Relaxed structures: LiSn2BiSe4

In LiSn2BiSe4, one Bi atom in 4 was replaced by Zn or Hf. All runs used one cell of 32 atoms, in which the atoms and the lattice relaxed.

LiSn2BiSe4 (P2/m), relaxed in r2SCAN (our DFT code):
{"group": "P2/m", "cell": {"a": 7.207, "b": 4.205, "c": 7.218, "beta": 109.23}, "sites": [["Bi", "1e", 0.5, 0.5, 0], ["Li", "1a", 0, 0, 0], ["Se", "2m", 0.2419, 0, 0.7581], ["Se", "2n", 0.2408, 0.5, 0.2393], ["Sn", "1f", 0, 0.5, 0.5], ["Sn", "1g", 0.5, 0, 0.5]]}

LiSn2BiSe4 (P2/m), relaxed in PBEsol (our DFT code):
{"group": "P2/m", "cell": {"a": 7.132, "b": 4.162, "c": 7.144, "beta": 109.42}, "sites": [["Bi", "1e", 0.5, 0.5, 0], ["Li", "1a", 0, 0, 0], ["Se", "2m", 0.2405, 0, 0.7572], ["Se", "2n", 0.2381, 0.5, 0.2378], ["Sn", "1f", 0, 0.5, 0.5], ["Sn", "1g", 0.5, 0, 0.5]]}

LiSn2BiSe4 (P2/m), relaxed in N12 (VASP):
{"group": "P2/m", "cell": {"a": 7.152, "b": 4.173, "c": 7.168, "beta": 109.32}, "sites": [["Bi", "1e", 0.5, 0.5, 0], ["Li", "1a", 0, 0, 0], ["Se", "2m", 0.2412, 0, 0.7588], ["Se", "2n", 0.2391, 0.5, 0.2375], ["Sn", "1f", 0, 0.5, 0.5], ["Sn", "1g", 0.5, 0, 0.5]]}

LiSn2BiSe4 (P2/m), relaxed in HSE06 (our DFT code):
{"group": "P2/m", "cell": {"a": 7.193, "b": 4.191, "c": 7.201, "beta": 109.19}, "sites": [["Bi", "1e", 0.5, 0.5, 0], ["Li", "1a", 0, 0, 0], ["Se", "2m", 0.2426, 0, 0.7593], ["Se", "2n", 0.2412, 0.5, 0.2388], ["Sn", "1f", 0, 0.5, 0.5], ["Sn", "1g", 0.5, 0, 0.5]]}

Zn substituting for Bi in LiSn2BiSe4 (P2/m), 1 in 4, relaxed in r2SCAN (our DFT code):
{"group": "C2/m", "cell": {"a": 16.569, "b": 8.284, "c": 11.79, "beta": 90.5}, "sites": [["Bi", "2b", 0, 0.5, 0], ["Bi", "4i", 0.2492, 0, 0.4845], ["Li", "8j", 0.1272, 0.25, 0.2479], ["Se", "4i", 0.0015, 0, 0.2406], ["Se", "4i", 0.0083, 0.5, 0.2483], ["Se", "4i", 0.2389, 0, 0.2559], ["Se", "4i", 0.2458, 0.5, 0.241], ["Se", "8j", 0.117, 0.2314, 0.0053], ["Se", "8j", 0.1239, 0.2513, 0.492], ["Sn", "2c", 0, 0, 0.5], ["Sn", "2d", 0, 0.5, 0.5], ["Sn", "4i", 0.2491, 0.5, 0.0126], ["Sn", "8j", 0.1204, 0.2443, 0.7575], ["Zn", "2a", 0, 0, 0]]}

Zn substituting for Bi in LiSn2BiSe4 (P2/m), 1 in 4, relaxed in PBEsol (our DFT code):
{"group": "C2/m", "cell": {"a": 16.314, "b": 8.23, "c": 11.558, "beta": 90.31}, "sites": [["Bi", "2b", 0, 0.5, 0], ["Bi", "4i", 0.2499, 0, 0.4914], ["Li", "8j", 0.1252, 0.2477, 0.2475], ["Se", "4i", 0.0047, 0, 0.2346], ["Se", "4i", 0.0074, 0.5, 0.2502], ["Se", "4i", 0.2414, 0, 0.2503], ["Se", "4i", 0.2424, 0.5, 0.2467], ["Se", "8j", 0.1202, 0.2352, 0.0074], ["Se", "8j", 0.1238, 0.2501, 0.4908], ["Sn", "2c", 0, 0, 0.5], ["Sn", "2d", 0, 0.5, 0.5], ["Sn", "4i", 0.2462, 0.5, 0.007], ["Sn", "8j", 0.1226, 0.2454, 0.7555], ["Zn", "2a", 0, 0, 0]]}

Zn substituting for Bi in LiSn2BiSe4 (P2/m), 1 in 4, relaxed in N12 (VASP):
{"group": "C2/m", "cell": {"a": 16.416, "b": 8.229, "c": 11.694, "beta": 90.47}, "sites": [["Bi", "2b", 0, 0.5, 0], ["Bi", "4i", 0.2495, 0, 0.4837], ["Li", "8j", 0.1264, 0.2493, 0.2474], ["Se", "4i", 0.003, 0, 0.2405], ["Se", "4i", 0.0084, 0.5, 0.2481], ["Se", "4i", 0.239, 0, 0.2538], ["Se", "4i", 0.2442, 0.5, 0.2428], ["Se", "8j", 0.1171, 0.2309, 0.0061], ["Se", "8j", 0.1241, 0.2512, 0.4905], ["Sn", "2c", 0, 0, 0.5], ["Sn", "2d", 0, 0.5, 0.5], ["Sn", "4i", 0.2485, 0.5, 0.0138], ["Sn", "8j", 0.1205, 0.2437, 0.7575], ["Zn", "2a", 0, 0, 0]]}

Zn substituting for Bi in LiSn2BiSe4 (P2/m), 1 in 4, relaxed in HSE06 (our DFT code):
{"group": "C2/m", "cell": {"a": 16.548, "b": 8.246, "c": 11.786, "beta": 90.48}, "sites": [["Bi", "2b", 0, 0.5, 0], ["Bi", "4i", 0.2493, 0, 0.484], ["Li", "8j", 0.128, 0.2498, 0.2481], ["Se", "4i", 0.0024, 0, 0.2408], ["Se", "4i", 0.0082, 0.5, 0.2473], ["Se", "4i", 0.2386, 0, 0.2556], ["Se", "4i", 0.2442, 0.5, 0.2418], ["Se", "8j", 0.1172, 0.2324, 0.0054], ["Se", "8j", 0.1248, 0.2512, 0.4927], ["Sn", "2c", 0, 0, 0.5], ["Sn", "2d", 0, 0.5, 0.5], ["Sn", "4i", 0.2486, 0.5, 0.0132], ["Sn", "8j", 0.1202, 0.2441, 0.7573], ["Zn", "2a", 0, 0, 0]]}

Hf substituting for Bi in LiSn2BiSe4 (P2/m), 1 in 4, relaxed in r2SCAN (our DFT code):
{"group": "C2/m", "cell": {"a": 16.663, "b": 8.433, "c": 11.81, "beta": 90.58}, "sites": [["Bi", "2b", 0, 0.5, 0], ["Bi", "4i", 0.2466, 0, 0.4891], ["Hf", "2a", 0, 0, 0], ["Li", "8j", 0.1275, 0.2532, 0.2491], ["Se", "4i", 0.0013, 0, 0.7704], ["Se", "4i", 0.0043, 0.5, 0.2476], ["Se", "4i", 0.2403, 0, 0.2585], ["Se", "4i", 0.2438, 0.5, 0.2404], ["Se", "8j", 0.1156, 0.2265, 0.0052], ["Se", "8j", 0.1236, 0.2495, 0.4935], ["Sn", "2c", 0, 0, 0.5], ["Sn", "2d", 0, 0.5, 0.5], ["Sn", "4i", 0.2432, 0, 0.9854], ["Sn", "8j", 0.1242, 0.2519, 0.7514]]}

Hf substituting for Bi in LiSn2BiSe4 (P2/m), 1 in 4, relaxed in PBEsol (our DFT code):
{"group": "C2/m", "cell": {"a": 16.414, "b": 8.306, "c": 11.657, "beta": 90.66}, "sites": [["Bi", "2b", 0, 0.5, 0], ["Bi", "4i", 0.2482, 0, 0.4945], ["Hf", "2a", 0, 0, 0], ["Li", "8j", 0.1238, 0.2507, 0.2487], ["Se", "4i", 0.0001, 0, 0.2293], ["Se", "4i", 0.005, 0.5, 0.2489], ["Se", "4i", 0.2405, 0, 0.2525], ["Se", "4i", 0.2421, 0.5, 0.2448], ["Se", "8j", 0.1176, 0.2294, 0.0054], ["Se", "8j", 0.1236, 0.2493, 0.4922], ["Sn", "2c", 0, 0, 0.5], ["Sn", "2d", 0, 0.5, 0.5], ["Sn", "4i", 0.2476, 0, 0.9914], ["Sn", "8j", 0.127, 0.2522, 0.7508]]}

Hf substituting for Bi in LiSn2BiSe4 (P2/m), 1 in 4, relaxed in N12 (VASP):
{"group": "C2/m", "cell": {"a": 16.491, "b": 8.344, "c": 11.73, "beta": 90.5}, "sites": [["Bi", "2b", 0, 0.5, 0], ["Bi", "4i", 0.247, 0, 0.4874], ["Hf", "2a", 0, 0, 0], ["Li", "8j", 0.1255, 0.2512, 0.2485], ["Se", "4i", 0, 0, 0.2272], ["Se", "4i", 0.0056, 0.5, 0.2475], ["Se", "4i", 0.2401, 0, 0.2552], ["Se", "4i", 0.2432, 0.5, 0.2423], ["Se", "8j", 0.1155, 0.2263, 0.0054], ["Se", "8j", 0.1237, 0.2492, 0.4924], ["Sn", "2c", 0, 0, 0.5], ["Sn", "2d", 0, 0.5, 0.5], ["Sn", "4i", 0.2437, 0, 0.984], ["Sn", "8j", 0.1245, 0.2512, 0.7523]]}

Hf substituting for Bi in LiSn2BiSe4 (P2/m), 1 in 4, relaxed in HSE06 (our DFT code):
{"group": "C2/m", "cell": {"a": 16.729, "b": 8.385, "c": 11.773, "beta": 90.49}, "sites": [["Bi", "2b", 0, 0.5, 0], ["Bi", "4i", 0.2471, 0, 0.4881], ["Hf", "2a", 0, 0, 0], ["Li", "8j", 0.1291, 0.2544, 0.25], ["Se", "4i", 0.0026, 0, 0.7701], ["Se", "4i", 0.0051, 0.5, 0.2462], ["Se", "4i", 0.2387, 0, 0.2586], ["Se", "4i", 0.2448, 0.5, 0.2399], ["Se", "8j", 0.1153, 0.2274, 0.0071], ["Se", "8j", 0.1242, 0.2497, 0.4948], ["Sn", "2c", 0, 0, 0.5], ["Sn", "2d", 0, 0.5, 0.5], ["Sn", "4i", 0.2431, 0, 0.9855], ["Sn", "8j", 0.124, 0.2517, 0.7516]]}
